Relaxed structures: GeSiO4

In GeSiO4, every Ge atom was replaced by Ti, Zr or Sn. Each began in the structure of GeSiO4, and the atoms and the lattice relaxed within its symmetry.

SnSiO4 (I-4), held on the lattice of GeSiO4, relaxed in PBE (VASP):
{"group": "I-4", "cell": {"a": 5.047, "c": 7.507}, "sites": [["O", "8g", 0.1708, 0.2854, 0.8665], ["Si", "2d", 0, 0.5, 0.75], ["Sn", "2a", 0, 0, 0]]}
